Relaxed structures from a DFT study of Sn on W's site in WS2 (P63/mmc)

They can include metastable forms and reference structures, such as a clean host or a free molecule. Learned potentials proposed many of the starting structures, and made any amorphous part.

A periodic cell (S36SnW17), relaxed in r2SCAN+rVV10:
54
Lattice="9.5115 0 0 4.7557 8.2372 0 0 0 12.4942" pbc="T T T"
S 1.692 0.815 1.534
S 7.822 0.849 1.55
S 4.744 0.911 1.537
S 9.483 3.806 1.535
S 7.965 6.427 1.507
S 11.077 6.404 1.529
S 3.182 3.673 1.564
S 6.355 3.662 1.565
S 4.76 6.428 1.568
W 3.229 1.841 3.119
W 6.253 1.823 3.119
Sn 9.564 1.867 3.119
W 4.772 4.59 3.119
W 11.131 4.633 3.12
W 7.892 4.689 3.12
W 6.427 7.232 3.119
W 12.617 7.244 3.119
W 9.508 7.319 3.119
S 1.692 0.814 4.704
S 7.822 0.849 4.689
S 4.744 0.91 4.7
S 3.183 3.671 4.675
S 6.355 3.66 4.673
S 9.484 3.806 4.705
S 4.761 6.428 4.67
S 7.964 6.427 4.731
S 11.078 6.404 4.709
S 3.168 1.83 7.809
S 6.339 1.829 7.808
S 9.51 1.829 7.807
S 4.754 4.575 7.808
S 7.924 4.574 7.81
S 11.096 4.574 7.808
S 6.339 7.321 7.811
S 9.511 7.323 7.81
S 12.68 7.321 7.808
W 1.588 0.919 9.369
W 4.758 0.92 9.368
W 7.929 0.918 9.368
W 3.173 3.664 9.368
W 6.343 3.663 9.368
W 9.514 3.663 9.367
W 4.758 6.409 9.368
W 7.929 6.41 9.368
W 11.101 6.409 9.368
S 3.168 1.83 10.929
S 6.339 1.829 10.929
S 9.509 1.829 10.929
S 4.754 4.575 10.928
S 7.924 4.574 10.925
S 11.095 4.574 10.927
S 6.339 7.32 10.927
S 9.512 7.321 10.927
S 12.68 7.321 10.928

A periodic cell (S36SnW17, atomic moments summing to 1.6 μB), relaxed in r2SCAN+rVV10:
54
Lattice="9.5115 0 0 4.7557 8.2372 0 0 0 12.4942" pbc="T T T"
S 1.699 0.84 1.537
S 4.768 0.896 1.509
S 7.835 0.863 1.547
S 9.503 3.806 1.535
S 7.95 6.426 1.514
S 11.084 6.434 1.511
S 3.149 3.651 1.581
S 6.346 3.666 1.57
S 4.761 6.405 1.567
W 3.275 1.788 3.12
W 6.248 1.815 3.119
Sn 9.533 1.85 3.119
W 4.75 4.572 3.12
W 7.885 4.675 3.12
W 11.112 4.69 3.119
W 6.398 7.238 3.12
W 12.628 7.247 3.12
W 9.517 7.329 3.12
S 1.699 0.84 4.702
S 4.769 0.894 4.731
S 7.836 0.862 4.693
S 3.149 3.651 4.659
S 6.346 3.666 4.669
S 9.504 3.805 4.705
S 4.761 6.404 4.672
S 7.95 6.425 4.726
S 11.085 6.433 4.728
S 3.17 1.83 7.809
S 6.34 1.83 7.808
S 9.511 1.83 7.807
S 4.754 4.575 7.807
S 7.924 4.575 7.809
S 11.096 4.575 7.808
S 6.339 7.321 7.81
S 9.511 7.323 7.81
S 12.682 7.322 7.808
W 1.588 0.919 9.368
W 4.759 0.92 9.368
W 7.931 0.919 9.368
W 3.174 3.664 9.368
W 6.343 3.664 9.368
W 9.515 3.664 9.367
W 4.758 6.409 9.367
W 7.929 6.41 9.368
W 11.101 6.41 9.367
S 3.169 1.83 10.928
S 6.341 1.829 10.928
S 9.511 1.83 10.929
S 4.754 4.574 10.928
S 7.924 4.574 10.926
S 11.096 4.575 10.927
S 6.339 7.321 10.926
S 9.512 7.321 10.925
S 12.682 7.321 10.927

A periodic cell (S36SnW17, charge +2), relaxed in r2SCAN+rVV10:
54
Lattice="9.5115 0 0 4.7557 8.2372 0 0 0 12.4942" pbc="T T T"
S 1.706 0.8 1.521
S 4.76 0.897 1.526
S 9.474 3.823 1.52
S 7.958 6.426 1.474
S 11.083 6.421 1.521
S 7.842 0.861 1.554
S 3.152 3.644 1.571
S 6.347 3.656 1.561
S 4.758 6.412 1.557
W 3.247 1.789 3.121
W 6.257 1.823 3.112
Sn 9.577 1.871 3.111
W 4.75 4.573 3.113
W 7.864 4.71 3.118
W 11.101 4.665 3.106
W 6.429 7.197 3.108
W 12.633 7.246 3.116
W 9.498 7.315 3.114
S 1.703 0.8 4.705
S 4.76 0.899 4.705
S 7.844 0.863 4.674
S 3.145 3.654 4.654
S 6.346 3.661 4.669
S 9.475 3.823 4.703
S 4.757 6.413 4.667
S 11.079 6.42 4.703
S 7.959 6.423 4.752
S 3.17 1.827 7.798
S 6.337 1.827 7.799
S 9.51 1.828 7.797
S 4.751 4.572 7.798
S 7.924 4.573 7.799
S 11.095 4.572 7.795
S 6.339 7.319 7.801
S 9.511 7.325 7.8
S 12.681 7.319 7.797
W 11.101 6.406 9.35
W 1.59 0.916 9.352
W 4.757 0.921 9.354
W 7.933 0.92 9.352
W 3.175 3.664 9.352
W 6.343 3.662 9.352
W 9.514 3.665 9.351
W 4.756 6.41 9.352
W 7.932 6.411 9.352
S 3.167 1.829 10.909
S 6.339 1.829 10.907
S 9.51 1.829 10.907
S 4.751 4.573 10.906
S 7.923 4.574 10.902
S 11.094 4.575 10.906
S 6.338 7.32 10.905
S 9.514 7.318 10.904
S 12.677 7.319 10.905

A periodic cell (S36SnW17, charge -2), relaxed in r2SCAN+rVV10:
54
Lattice="9.5115 0 0 4.7557 8.2372 0 0 0 12.4942" pbc="T T T"
S 1.676 0.833 1.54
S 4.765 0.887 1.514
S 7.841 0.851 1.544
S 9.5 3.768 1.536
S 7.941 6.405 1.546
S 11.088 6.413 1.521
S 3.158 3.64 1.575
S 6.334 3.657 1.568
S 4.76 6.379 1.57
W 3.256 1.788 3.124
W 6.246 1.812 3.123
Sn 9.526 1.83 3.124
W 4.746 4.554 3.124
W 7.891 4.625 3.122
W 11.113 4.646 3.123
W 6.374 7.243 3.125
W 12.636 7.227 3.124
W 9.518 7.314 3.124
S 1.678 0.831 4.71
S 7.842 0.849 4.703
S 4.766 0.886 4.733
S 3.157 3.641 4.672
S 6.335 3.657 4.676
S 9.5 3.765 4.709
S 4.759 6.377 4.681
S 7.942 6.404 4.701
S 11.088 6.412 4.726
S 3.169 1.815 7.808
S 6.34 1.815 7.808
S 9.51 1.816 7.807
S 4.753 4.56 7.806
S 7.923 4.56 7.81
S 11.095 4.561 7.808
S 6.337 7.306 7.809
S 9.51 7.308 7.809
S 12.681 7.308 7.807
W 1.587 0.903 9.37
W 4.758 0.904 9.371
W 7.929 0.904 9.371
W 3.173 3.649 9.371
W 6.341 3.648 9.371
W 9.513 3.65 9.372
W 4.756 6.394 9.371
W 7.927 6.395 9.371
W 11.099 6.396 9.37
S 3.168 1.815 10.934
S 6.34 1.814 10.935
S 9.51 1.815 10.934
S 4.753 4.56 10.936
S 7.922 4.56 10.932
S 11.095 4.561 10.933
S 6.337 7.307 10.932
S 9.51 7.307 10.932
S 12.68 7.308 10.933

A periodic cell (S36SnW17, charge -1, atomic moments summing to 0.8 μB), relaxed in r2SCAN+rVV10:
54
Lattice="9.5115 0 0 4.7557 8.2372 0 0 0 12.4942" pbc="T T T"
S 1.678 0.827 1.533
S 4.748 0.906 1.528
S 9.482 3.793 1.532
S 7.949 6.423 1.524
S 11.078 6.412 1.529
S 7.834 0.862 1.556
S 3.166 3.664 1.568
S 6.339 3.666 1.567
S 4.754 6.41 1.57
W 3.234 1.825 3.121
W 6.247 1.824 3.121
Sn 9.559 1.868 3.125
W 4.753 4.578 3.121
W 11.12 4.639 3.121
W 7.885 4.665 3.12
W 6.399 7.243 3.121
W 12.622 7.247 3.122
W 9.505 7.322 3.121
S 1.681 0.825 4.71
S 4.748 0.905 4.714
S 7.833 0.86 4.689
S 3.167 3.664 4.674
S 6.339 3.666 4.673
S 9.482 3.794 4.712
S 4.755 6.409 4.673
S 7.949 6.422 4.717
S 11.078 6.411 4.713
S 3.169 1.83 7.806
S 6.34 1.83 7.806
S 9.51 1.83 7.805
S 4.754 4.575 7.805
S 7.924 4.575 7.807
S 11.096 4.575 7.806
S 6.339 7.321 7.808
S 9.511 7.323 7.808
S 12.681 7.322 7.805
W 1.588 0.919 9.367
W 4.759 0.92 9.367
W 7.929 0.919 9.367
W 3.173 3.664 9.367
W 6.343 3.664 9.367
W 9.514 3.664 9.367
W 4.758 6.409 9.367
W 7.929 6.41 9.367
W 11.101 6.41 9.367
S 3.169 1.83 10.929
S 6.341 1.829 10.929
S 9.51 1.83 10.929
S 4.754 4.575 10.929
S 7.924 4.575 10.927
S 11.096 4.575 10.928
S 6.339 7.321 10.927
S 9.512 7.321 10.927
S 12.681 7.322 10.928

A periodic cell (S36SnW17, charge +1, atomic moments summing to 0.8 μB), relaxed in r2SCAN+rVV10:
54
Lattice="9.5115 0 0 4.7557 8.2372 0 0 0 12.4942" pbc="T T T"
S 1.696 0.809 1.534
S 4.75 0.901 1.53
S 9.474 3.816 1.534
S 7.955 6.428 1.488
S 11.075 6.418 1.527
S 7.831 0.859 1.557
S 3.155 3.655 1.575
S 6.347 3.658 1.569
S 4.753 6.418 1.568
W 3.243 1.803 3.124
W 6.249 1.818 3.12
Sn 9.56 1.867 3.128
W 4.754 4.579 3.121
W 7.866 4.707 3.122
W 11.106 4.661 3.118
W 6.423 7.207 3.119
W 12.62 7.248 3.123
W 9.497 7.319 3.121
S 1.697 0.807 4.711
S 4.751 0.901 4.713
S 7.828 0.857 4.69
S 3.153 3.657 4.666
S 6.346 3.659 4.674
S 9.475 3.821 4.711
S 4.753 6.418 4.673
S 11.073 6.416 4.714
S 7.955 6.427 4.753
S 3.169 1.829 7.809
S 6.339 1.829 7.808
S 9.511 1.829 7.807
S 4.752 4.574 7.808
S 7.924 4.574 7.81
S 11.096 4.575 7.807
S 6.339 7.321 7.812
S 9.511 7.325 7.811
S 12.681 7.321 7.808
W 1.589 0.919 9.368
W 4.758 0.921 9.368
W 7.931 0.92 9.367
W 3.174 3.665 9.367
W 6.343 3.664 9.367
W 9.515 3.665 9.365
W 4.757 6.41 9.367
W 7.93 6.411 9.367
W 11.101 6.409 9.366
S 3.169 1.831 10.927
S 6.34 1.83 10.926
S 9.51 1.83 10.927
S 4.753 4.574 10.926
S 7.925 4.575 10.922
S 11.095 4.576 10.925
S 6.338 7.321 10.924
S 9.514 7.321 10.923
S 12.679 7.321 10.925

A periodic cell (S76SnW37), relaxed in r2SCAN+rVV10:
114
Lattice="-11.0967 -8.2372 0 -12.6819 5.4914 0 -6.341 0 -12.4942" pbc="T T T"
S -15.725 -7.4 -10.955
S -17.44 -4.413 -10.958
S -23.754 -4.578 -10.936
S -20.594 -4.576 -10.923
S -14.271 -4.58 -10.926
S -9.554 -1.862 -10.943
S -25.311 -1.848 -10.944
S -22.179 -1.826 -10.937
S -19.029 -1.765 -10.945
S -15.842 -1.775 -10.945
S -12.693 -1.841 -10.936
S -8.044 0.845 -10.949
S -23.783 0.908 -10.936
S -20.612 0.931 -10.936
S -17.437 0.939 -10.937
S -14.262 0.918 -10.938
S -11.14 0.899 -10.944
S -15.805 3.631 -10.947
S -19.022 3.671 -10.923
Sn -17.417 -6.386 -9.372
W -14.17 -6.419 -9.372
W -25.336 -3.673 -9.372
W -22.177 -3.657 -9.372
W -12.688 -3.67 -9.372
W -19.053 -3.557 -9.371
W -15.815 -3.568 -9.371
W -7.986 -0.986 -9.372
W -23.759 -0.92 -9.372
W -20.609 -0.889 -9.372
W -17.435 -0.88 -9.372
W -14.263 -0.903 -9.372
W -11.12 -0.926 -9.372
W -22.208 1.822 -9.372
W -19.024 1.845 -9.372
W -15.838 1.83 -9.372
W -12.687 1.829 -9.371
W -9.599 1.817 -9.372
W -17.372 4.499 -9.372
S -15.725 -7.4 -7.789
S -20.594 -4.576 -7.82
S -14.271 -4.58 -7.817
S -11.101 -4.584 -7.807
S -17.44 -4.414 -7.785
S -9.553 -1.862 -7.8
S -25.311 -1.847 -7.799
S -22.179 -1.826 -7.807
S -19.029 -1.765 -7.799
S -15.842 -1.775 -7.798
S -12.693 -1.841 -7.807
S -8.043 0.845 -7.795
S -20.612 0.932 -7.807
S -17.437 0.939 -7.806
S -14.262 0.918 -7.806
S -11.14 0.899 -7.799
S -15.805 3.631 -7.796
S -19.022 3.672 -7.82
S -12.657 3.659 -7.807
S -17.437 -6.406 -4.689
S -14.264 -6.406 -4.685
S -11.096 -6.406 -4.68
S -22.192 -3.659 -4.684
S -19.023 -3.659 -4.686
S -15.85 -3.66 -4.686
S -12.68 -3.661 -4.684
S -9.511 -3.661 -4.683
S -20.609 -0.915 -4.683
S -17.437 -0.915 -4.686
S -14.266 -0.915 -4.685
S -11.095 -0.914 -4.685
S -7.926 -0.916 -4.686
S -4.754 -0.916 -4.686
S -19.023 1.832 -4.685
S -15.852 1.831 -4.685
S -12.681 1.832 -4.684
S -9.512 1.831 -4.687
S -14.266 4.578 -4.684
W -12.681 -7.321 -3.121
W -20.607 -4.576 -3.124
W -17.437 -4.575 -3.127
W -14.266 -4.576 -3.124
W -11.096 -4.575 -3.12
W -7.926 -4.576 -3.123
W -22.192 -1.83 -3.121
W -19.022 -1.83 -3.124
W -15.851 -1.83 -3.125
W -12.681 -1.83 -3.124
W -9.51 -1.83 -3.124
W -6.34 -1.829 -3.124
W -17.437 0.916 -3.125
W -14.266 0.916 -3.124
W -11.096 0.916 -3.124
W -7.926 0.916 -3.127
W -4.754 0.916 -3.127
W -15.851 3.662 -3.124
W -12.681 3.662 -3.124
S -14.269 -6.406 -1.563
S -11.096 -6.406 -1.558
S -22.192 -3.662 -1.562
S -19.022 -3.661 -1.564
S -15.852 -3.661 -1.564
S -12.682 -3.659 -1.562
S -9.51 -3.659 -1.561
S -6.34 -3.66 -1.563
S -20.606 -0.915 -1.561
S -17.436 -0.914 -1.564
S -14.267 -0.915 -1.564
S -11.096 -0.915 -1.563
S -7.925 -0.913 -1.565
S -4.754 -0.913 -1.564
S -15.852 1.831 -1.564
S -12.681 1.832 -1.563
S -9.51 1.831 -1.564
S -6.34 1.831 -1.567
S -14.267 4.576 -1.562

A periodic cell (S76SnW37, charge -2), relaxed in r2SCAN+rVV10:
114
Lattice="-11.0967 -8.2372 0 -12.6819 5.4914 0 -6.341 0 -12.4942" pbc="T T T"
S -15.815 3.63 -10.951
S -15.744 -7.39 -10.942
S -23.769 -4.586 -10.931
S -20.614 -4.574 -10.92
S -14.267 -4.578 -10.921
S -17.442 -4.444 -10.944
S -25.317 -1.854 -10.949
S -9.559 -1.865 -10.949
S -22.181 -1.83 -10.934
S -19.033 -1.777 -10.949
S -15.85 -1.782 -10.95
S -12.699 -1.84 -10.93
S -8.038 0.85 -10.939
S -23.789 0.899 -10.934
S -20.621 0.926 -10.934
S -17.439 0.93 -10.931
S -14.27 0.914 -10.939
S -11.144 0.893 -10.95
S -19.028 3.656 -10.92
Sn -17.436 -6.4 -9.37
W -14.163 -6.415 -9.37
W -25.349 -3.675 -9.371
W -22.189 -3.662 -9.371
W -12.688 -3.671 -9.371
W -19.073 -3.567 -9.371
W -15.807 -3.568 -9.371
W -7.989 -1.006 -9.371
W -23.764 -0.935 -9.371
W -20.604 -0.893 -9.371
W -17.441 -0.893 -9.371
W -14.279 -0.9 -9.371
W -11.119 -0.928 -9.371
W -22.221 1.823 -9.371
W -19.032 1.835 -9.371
W -15.836 1.83 -9.371
W -12.694 1.812 -9.371
W -9.619 1.826 -9.37
W -17.384 4.488 -9.371
S -15.743 -7.39 -7.799
S -20.614 -4.573 -7.821
S -14.267 -4.578 -7.82
S -11.106 -4.593 -7.808
S -17.442 -4.443 -7.797
S -25.316 -1.854 -7.793
S -9.558 -1.865 -7.793
S -22.18 -1.83 -7.808
S -19.033 -1.777 -7.793
S -15.851 -1.782 -7.791
S -12.699 -1.84 -7.811
S -8.039 0.85 -7.802
S -20.621 0.927 -7.808
S -17.44 0.93 -7.811
S -14.27 0.914 -7.802
S -11.144 0.894 -7.792
S -15.815 3.63 -7.791
S -19.028 3.655 -7.822
S -12.672 3.651 -7.811
S -17.436 -6.406 -4.691
S -14.264 -6.406 -4.686
S -11.096 -6.406 -4.681
S -22.194 -3.659 -4.684
S -19.024 -3.66 -4.688
S -15.85 -3.66 -4.688
S -12.68 -3.661 -4.684
S -9.512 -3.662 -4.683
S -20.609 -0.915 -4.683
S -17.438 -0.915 -4.686
S -14.265 -0.915 -4.685
S -11.096 -0.916 -4.685
S -7.926 -0.916 -4.688
S -4.754 -0.915 -4.687
S -19.023 1.83 -4.686
S -15.852 1.831 -4.685
S -12.682 1.832 -4.684
S -9.512 1.832 -4.688
S -14.266 4.578 -4.684
W -12.681 -7.321 -3.12
W -20.608 -4.575 -3.124
W -17.437 -4.575 -3.128
W -14.266 -4.575 -3.123
W -11.096 -4.576 -3.119
W -7.925 -4.576 -3.122
W -22.193 -1.83 -3.119
W -19.022 -1.83 -3.124
W -15.852 -1.83 -3.125
W -12.681 -1.83 -3.122
W -9.51 -1.83 -3.124
W -6.34 -1.83 -3.125
W -17.437 0.916 -3.124
W -14.266 0.916 -3.123
W -11.096 0.916 -3.125
W -7.925 0.916 -3.128
W -4.754 0.916 -3.127
W -15.852 3.662 -3.123
W -12.681 3.662 -3.122
S -14.268 -6.406 -1.561
S -11.096 -6.406 -1.556
S -22.192 -3.662 -1.559
S -19.021 -3.661 -1.563
S -15.853 -3.661 -1.563
S -12.683 -3.66 -1.559
S -9.51 -3.66 -1.559
S -6.34 -3.66 -1.561
S -20.606 -0.915 -1.56
S -17.437 -0.915 -1.563
S -14.267 -0.915 -1.562
S -11.095 -0.914 -1.562
S -7.924 -0.913 -1.565
S -4.755 -0.914 -1.563
S -15.852 1.831 -1.562
S -12.681 1.83 -1.561
S -9.51 1.83 -1.565
S -6.341 1.832 -1.566
S -14.267 4.576 -1.559

A periodic cell (S76SnW37, charge -1, atomic moments summing to 0.9 μB), relaxed in r2SCAN+rVV10:
114
Lattice="-11.0967 -8.2372 0 -12.6819 5.4914 0 -6.341 0 -12.4942" pbc="T T T"
S -15.75 -7.39 -10.95
S -23.776 -4.573 -10.933
S -20.617 -4.568 -10.92
S -14.282 -4.57 -10.923
S -17.458 -4.415 -10.95
S -9.571 -1.855 -10.945
S -25.331 -1.842 -10.945
S -22.195 -1.82 -10.934
S -19.046 -1.76 -10.946
S -15.86 -1.771 -10.946
S -12.711 -1.832 -10.933
S -23.801 0.911 -10.935
S -20.633 0.938 -10.934
S -17.452 0.943 -10.933
S -14.28 0.924 -10.937
S -11.157 0.904 -10.946
S -8.055 0.855 -10.939
S -15.825 3.639 -10.948
S -19.041 3.669 -10.922
Sn -17.429 -6.381 -9.369
W -14.185 -6.407 -9.37
W -25.357 -3.666 -9.37
W -12.701 -3.661 -9.37
W -22.199 -3.65 -9.37
W -15.825 -3.563 -9.37
W -19.077 -3.549 -9.37
W -8 -0.987 -9.37
W -23.778 -0.919 -9.371
W -20.622 -0.882 -9.37
W -17.452 -0.877 -9.37
W -14.286 -0.893 -9.37
W -11.135 -0.919 -9.37
W -22.231 1.831 -9.371
W -19.042 1.846 -9.37
W -15.851 1.838 -9.37
W -12.705 1.829 -9.37
W -9.623 1.826 -9.37
W -17.395 4.498 -9.37
S -15.75 -7.391 -7.791
S -20.617 -4.568 -7.82
S -14.282 -4.57 -7.817
S -11.119 -4.581 -7.807
S -17.458 -4.415 -7.79
S -9.571 -1.856 -7.795
S -25.331 -1.842 -7.796
S -22.195 -1.82 -7.807
S -19.046 -1.76 -7.794
S -15.86 -1.771 -7.795
S -12.71 -1.832 -7.808
S -20.632 0.938 -7.807
S -17.452 0.943 -7.807
S -14.28 0.924 -7.803
S -11.157 0.904 -7.794
S -8.055 0.855 -7.8
S -15.825 3.639 -7.793
S -19.04 3.669 -7.819
S -12.679 3.664 -7.808
S -17.436 -6.406 -4.69
S -14.264 -6.406 -4.685
S -11.095 -6.406 -4.68
S -22.193 -3.659 -4.683
S -19.024 -3.659 -4.687
S -15.85 -3.66 -4.687
S -12.68 -3.661 -4.683
S -9.511 -3.662 -4.682
S -20.609 -0.915 -4.682
S -17.437 -0.915 -4.685
S -14.265 -0.915 -4.684
S -11.095 -0.915 -4.685
S -7.926 -0.916 -4.687
S -4.754 -0.916 -4.686
S -19.023 1.831 -4.685
S -15.852 1.831 -4.684
S -12.681 1.832 -4.684
S -9.512 1.832 -4.687
S -14.266 4.578 -4.683
W -12.681 -7.321 -3.12
W -20.607 -4.575 -3.123
W -17.437 -4.575 -3.127
W -14.266 -4.576 -3.123
W -11.096 -4.575 -3.119
W -7.925 -4.576 -3.122
W -22.192 -1.83 -3.119
W -19.022 -1.83 -3.123
W -15.852 -1.83 -3.124
W -12.681 -1.83 -3.123
W -9.51 -1.83 -3.123
W -6.34 -1.83 -3.124
W -17.437 0.916 -3.123
W -14.266 0.916 -3.123
W -11.096 0.916 -3.124
W -7.925 0.916 -3.128
W -4.754 0.916 -3.126
W -15.851 3.662 -3.123
W -12.681 3.662 -3.122
S -14.268 -6.406 -1.561
S -11.096 -6.406 -1.556
S -22.192 -3.662 -1.559
S -19.021 -3.661 -1.563
S -15.852 -3.661 -1.563
S -12.683 -3.66 -1.56
S -9.509 -3.659 -1.559
S -6.34 -3.66 -1.561
S -20.606 -0.915 -1.559
S -17.436 -0.915 -1.562
S -14.267 -0.915 -1.563
S -11.095 -0.914 -1.562
S -7.924 -0.913 -1.564
S -4.755 -0.913 -1.563
S -15.852 1.831 -1.562
S -12.681 1.831 -1.561
S -9.51 1.83 -1.564
S -6.34 1.832 -1.566
S -14.267 4.576 -1.56

A periodic cell (S76SnW37, charge +1, atomic moments summing to 0.8 μB), relaxed in r2SCAN+rVV10:
114
Lattice="-11.0967 -8.2372 0 -12.6819 5.4914 0 -6.341 0 -12.4942" pbc="T T T"
S -17.448 -4.431 -10.951
S -15.813 3.617 -10.951
S -15.737 -7.405 -10.947
S -23.769 -4.584 -10.934
S -20.609 -4.581 -10.918
S -14.279 -4.586 -10.923
S -25.319 -1.857 -10.944
S -9.571 -1.873 -10.949
S -22.19 -1.832 -10.936
S -19.043 -1.772 -10.947
S -15.855 -1.78 -10.947
S -12.703 -1.847 -10.935
S -8.059 0.834 -10.949
S -23.793 0.9 -10.936
S -20.623 0.925 -10.936
S -17.45 0.928 -10.936
S -14.274 0.909 -10.935
S -11.155 0.891 -10.949
S -19.034 3.668 -10.915
Sn -17.442 -6.4 -9.367
W -14.17 -6.428 -9.369
W -25.352 -3.681 -9.369
W -22.191 -3.662 -9.37
W -12.694 -3.674 -9.37
W -19.06 -3.557 -9.369
W -15.824 -3.568 -9.369
W -8.016 -1.003 -9.37
W -23.769 -0.927 -9.37
W -20.622 -0.895 -9.37
W -17.447 -0.892 -9.369
W -14.276 -0.911 -9.37
W -11.129 -0.931 -9.37
W -22.218 1.815 -9.37
W -19.036 1.832 -9.369
W -15.852 1.819 -9.369
W -12.699 1.823 -9.37
W -9.627 1.809 -9.37
W -17.362 4.49 -9.369
S -15.736 -7.406 -7.79
S -20.609 -4.582 -7.821
S -14.278 -4.585 -7.816
S -11.111 -4.591 -7.804
S -17.448 -4.43 -7.786
S -25.318 -1.857 -7.795
S -9.571 -1.873 -7.791
S -22.189 -1.832 -7.803
S -19.043 -1.772 -7.792
S -15.854 -1.78 -7.792
S -12.703 -1.847 -7.805
S -8.061 0.833 -7.789
S -20.623 0.925 -7.803
S -17.45 0.928 -7.803
S -14.274 0.909 -7.804
S -11.155 0.891 -7.791
S -15.813 3.617 -7.787
S -19.034 3.668 -7.823
S -12.672 3.653 -7.805
S -17.437 -6.406 -4.687
S -14.263 -6.406 -4.684
S -11.095 -6.405 -4.679
S -22.191 -3.659 -4.682
S -19.023 -3.659 -4.684
S -15.85 -3.659 -4.684
S -12.68 -3.661 -4.682
S -9.511 -3.661 -4.681
S -20.608 -0.914 -4.681
S -17.437 -0.915 -4.683
S -14.266 -0.915 -4.683
S -11.096 -0.914 -4.682
S -7.926 -0.916 -4.684
S -4.754 -0.916 -4.685
S -19.023 1.832 -4.683
S -15.851 1.83 -4.683
S -12.681 1.832 -4.682
S -9.512 1.832 -4.684
S -14.266 4.578 -4.682
W -12.681 -7.321 -3.121
W -20.607 -4.575 -3.123
W -17.436 -4.575 -3.125
W -14.266 -4.575 -3.123
W -11.096 -4.575 -3.12
W -7.925 -4.575 -3.122
W -22.192 -1.83 -3.12
W -19.022 -1.83 -3.123
W -15.851 -1.83 -3.123
W -12.681 -1.83 -3.122
W -9.511 -1.83 -3.122
W -6.34 -1.83 -3.123
W -17.437 0.916 -3.123
W -14.266 0.916 -3.123
W -11.095 0.916 -3.122
W -7.925 0.916 -3.126
W -4.754 0.916 -3.126
W -15.851 3.661 -3.123
W -12.68 3.662 -3.123
S -14.268 -6.406 -1.563
S -11.096 -6.406 -1.559
S -22.191 -3.662 -1.561
S -19.021 -3.66 -1.564
S -15.851 -3.661 -1.564
S -12.682 -3.659 -1.561
S -9.51 -3.659 -1.561
S -6.34 -3.66 -1.562
S -20.605 -0.914 -1.561
S -17.437 -0.914 -1.563
S -14.267 -0.914 -1.563
S -11.096 -0.915 -1.562
S -7.925 -0.914 -1.564
S -4.754 -0.913 -1.565
S -15.851 1.831 -1.563
S -12.681 1.832 -1.562
S -9.509 1.831 -1.564
S -6.339 1.831 -1.567
S -14.266 4.576 -1.562

A periodic cell (S36SnW17, charge +1, net moment 1 μB), relaxed in HSE06:
54
Lattice="9.5115 0 0 4.7557 8.2372 0 0 0 12.4942" pbc="T T T"
S 4.751 0.896 1.536
S 7.954 6.427 1.496
S 11.072 6.422 1.531
S 1.698 0.812 1.552
S 7.827 0.857 1.568
S 3.152 3.655 1.59
S 6.345 3.655 1.583
S 9.478 3.817 1.552
S 4.751 6.417 1.581
W 3.253 1.796 3.122
W 6.247 1.809 3.121
Sn 9.551 1.861 3.126
W 4.753 4.579 3.121
W 7.865 4.71 3.122
W 11.107 4.675 3.12
W 6.42 7.205 3.12
W 12.615 7.247 3.122
W 9.496 7.317 3.121
S 1.7 0.81 4.693
S 4.752 0.895 4.707
S 7.825 0.855 4.677
S 3.152 3.655 4.652
S 6.345 3.655 4.659
S 9.479 3.821 4.693
S 4.751 6.417 4.661
S 7.954 6.426 4.746
S 11.071 6.42 4.71
S 3.17 1.83 7.82
S 6.34 1.83 7.82
S 9.511 1.83 7.819
S 4.754 4.576 7.82
S 7.925 4.575 7.821
S 11.097 4.576 7.819
S 6.34 7.322 7.822
S 9.512 7.324 7.822
S 12.681 7.322 7.82
W 1.59 0.92 9.368
W 4.761 0.921 9.367
W 7.931 0.92 9.367
W 3.174 3.665 9.367
W 6.345 3.665 9.367
W 9.516 3.665 9.366
W 4.76 6.411 9.367
W 7.931 6.411 9.367
W 11.102 6.411 9.366
S 3.17 1.831 10.915
S 6.34 1.83 10.915
S 9.511 1.831 10.915
S 4.754 4.575 10.914
S 7.926 4.575 10.912
S 11.096 4.577 10.913
S 6.339 7.322 10.914
S 9.513 7.322 10.912
S 12.681 7.322 10.914

A periodic cell (S36SnW17), relaxed in HSE06:
54
Lattice="9.5115 0 0 4.7557 8.2372 0 0 0 12.4942" pbc="T T T"
S 4.741 0.908 1.547
S 7.966 6.428 1.513
S 11.074 6.402 1.541
S 1.693 0.812 1.551
S 7.818 0.848 1.569
S 3.186 3.675 1.575
S 6.355 3.66 1.579
S 9.48 3.806 1.553
S 4.759 6.429 1.582
W 3.231 1.845 3.119
W 6.247 1.821 3.119
Sn 9.567 1.868 3.119
W 4.771 4.589 3.119
W 11.136 4.629 3.12
W 7.887 4.696 3.12
W 6.431 7.225 3.119
W 12.613 7.242 3.119
W 9.504 7.317 3.119
S 1.693 0.811 4.686
S 7.819 0.848 4.668
S 4.741 0.908 4.691
S 3.187 3.674 4.664
S 6.355 3.659 4.659
S 9.481 3.806 4.687
S 4.76 6.429 4.657
S 7.966 6.428 4.726
S 11.075 6.401 4.697
S 3.169 1.83 7.821
S 6.34 1.829 7.82
S 9.51 1.829 7.82
S 4.754 4.576 7.82
S 7.924 4.575 7.821
S 11.096 4.575 7.82
S 6.339 7.321 7.822
S 9.512 7.323 7.822
S 12.68 7.321 7.82
W 1.589 0.919 9.368
W 4.76 0.921 9.368
W 7.93 0.919 9.368
W 3.174 3.665 9.368
W 6.344 3.665 9.368
W 9.515 3.665 9.367
W 4.759 6.41 9.368
W 7.93 6.411 9.368
W 11.102 6.41 9.368
S 3.169 1.83 10.916
S 6.34 1.829 10.916
S 9.51 1.83 10.916
S 4.755 4.575 10.916
S 7.925 4.575 10.914
S 11.096 4.575 10.915
S 6.339 7.321 10.915
S 9.512 7.322 10.914
S 12.681 7.322 10.916
